Relaxed structures: LiBaAs

In LiBaAs, every As atom was replaced by P, Sb or Bi. Each began in the structure of LiBaAs, and the atoms and the lattice relaxed within its symmetry.

LiBaAs (P-6m2), relaxed in AM05 (Quantum ESPRESSO):
{"group": "P-6m2", "cell": {"a": 4.502, "c": 4.546}, "sites": [["As", "1d", "1/3", "2/3", 0.5], ["Ba", "1e", "2/3", "1/3", 0], ["Li", "1b", 0, 0, 0.5]]}

LiBaAs (P-6m2), relaxed in r2SCAN (GPAW):
{"group": "P-6m2", "cell": {"a": 4.54, "c": 4.607}, "sites": [["As", "1d", "1/3", "2/3", 0.5], ["Ba", "1e", "2/3", "1/3", 0], ["Li", "1b", 0, 0, 0.5]]}

LiBaAs (P-6m2), relaxed in rev-vdW-DF2 (CP2K):
{"group": "P-6m2", "cell": {"a": 4.528, "c": 4.587}, "sites": [["As", "1d", "1/3", "2/3", 0.5], ["Ba", "1e", "2/3", "1/3", 0], ["Li", "1b", 0, 0, 0.5]]}

LiBaP (P-6m2), relaxed in PBEsol (VASP):
{"group": "P-6m2", "cell": {"a": 4.366, "c": 4.433}, "sites": [["Ba", "1e", "2/3", "1/3", 0], ["Li", "1b", 0, 0, 0.5], ["P", "1d", "1/3", "2/3", 0.5]]}

LiBaP (P-6m2), relaxed in AM05 (Quantum ESPRESSO):
{"group": "P-6m2", "cell": {"a": 4.387, "c": 4.461}, "sites": [["Ba", "1e", "2/3", "1/3", 0], ["Li", "1b", 0, 0, 0.5], ["P", "1d", "1/3", "2/3", 0.5]]}

LiBaP (P-6m2), relaxed in r2SCAN (GPAW):
{"group": "P-6m2", "cell": {"a": 4.431, "c": 4.525}, "sites": [["Ba", "1e", "2/3", "1/3", 0], ["Li", "1b", 0, 0, 0.5], ["P", "1d", "1/3", "2/3", 0.5]]}

LiBaP (P-6m2), relaxed in rev-vdW-DF2 (CP2K):
{"group": "P-6m2", "cell": {"a": 4.405, "c": 4.498}, "sites": [["Ba", "1e", "2/3", "1/3", 0], ["Li", "1b", 0, 0, 0.5], ["P", "1d", "1/3", "2/3", 0.5]]}

LiBaSb (P-6m2), relaxed in AM05 (Quantum ESPRESSO):
{"group": "P-6m2", "cell": {"a": 4.78, "c": 4.74}, "sites": [["Ba", "1e", "2/3", "1/3", 0], ["Li", "1b", 0, 0, 0.5], ["Sb", "1d", "1/3", "2/3", 0.5]]}

LiBaSb (P-6m2), relaxed in r2SCAN (GPAW):
{"group": "P-6m2", "cell": {"a": 4.825, "c": 4.812}, "sites": [["Ba", "1e", "2/3", "1/3", 0], ["Li", "1b", 0, 0, 0.5], ["Sb", "1d", "1/3", "2/3", 0.5]]}

LiBaSb (P-6m2), relaxed in rev-vdW-DF2 (CP2K):
{"group": "P-6m2", "cell": {"a": 4.815, "c": 4.788}, "sites": [["Ba", "1e", "2/3", "1/3", 0], ["Li", "1b", 0, 0, 0.5], ["Sb", "1d", "1/3", "2/3", 0.5]]}

LiBaBi (P-6m2), relaxed in PBEsol (VASP):
{"group": "P-6m2", "cell": {"a": 4.847, "c": 4.771}, "sites": [["Ba", "1e", "2/3", "1/3", 0], ["Bi", "1d", "1/3", "2/3", 0.5], ["Li", "1b", 0, 0, 0.5]]}

LiBaBi (P-6m2), relaxed in AM05 (Quantum ESPRESSO):
{"group": "P-6m2", "cell": {"a": 4.873, "c": 4.807}, "sites": [["Ba", "1e", "2/3", "1/3", 0], ["Bi", "1d", "1/3", "2/3", 0.5], ["Li", "1b", 0, 0, 0.5]]}

LiBaBi (P-6m2), relaxed in r2SCAN (GPAW):
{"group": "P-6m2", "cell": {"a": 4.916, "c": 4.881}, "sites": [["Ba", "1e", "2/3", "1/3", 0], ["Bi", "1d", "1/3", "2/3", 0.5], ["Li", "1b", 0, 0, 0.5]]}

LiBaBi (P-6m2), relaxed in rev-vdW-DF2 (CP2K):
{"group": "P-6m2", "cell": {"a": 4.925, "c": 4.865}, "sites": [["Ba", "1e", "2/3", "1/3", 0], ["Bi", "1d", "1/3", "2/3", 0.5], ["Li", "1b", 0, 0, 0.5]]}

LiBaSb (P-6m2), held on the lattice of LiBaAs, relaxed in PBEsol (VASP):
{"group": "P-6m2", "cell": {"a": 4.481, "c": 4.517}, "sites": [["Ba", "1e", "2/3", "1/3", 0], ["Li", "1b", 0, 0, 0.5], ["Sb", "1d", "1/3", "2/3", 0.5]]}

LiBaSb (P-6m2), held on the lattice of LiBaAs, relaxed in AM05 (Quantum ESPRESSO):
{"group": "P-6m2", "cell": {"a": 4.502, "c": 4.546}, "sites": [["Ba", "1e", "2/3", "1/3", 0], ["Li", "1b", 0, 0, 0.5], ["Sb", "1d", "1/3", "2/3", 0.5]]}

LiBaSb (P-6m2), held on the lattice of LiBaAs, relaxed in r2SCAN (GPAW):
{"group": "P-6m2", "cell": {"a": 4.54, "c": 4.607}, "sites": [["Ba", "1e", "2/3", "1/3", 0], ["Li", "1b", 0, 0, 0.5], ["Sb", "1d", "1/3", "2/3", 0.5]]}

LiBaSb (P-6m2), held on the lattice of LiBaAs, relaxed in rev-vdW-DF2 (CP2K):
{"group": "P-6m2", "cell": {"a": 4.528, "c": 4.587}, "sites": [["Ba", "1e", "2/3", "1/3", 0], ["Li", "1b", 0, 0, 0.5], ["Sb", "1d", "1/3", "2/3", 0.5]]}
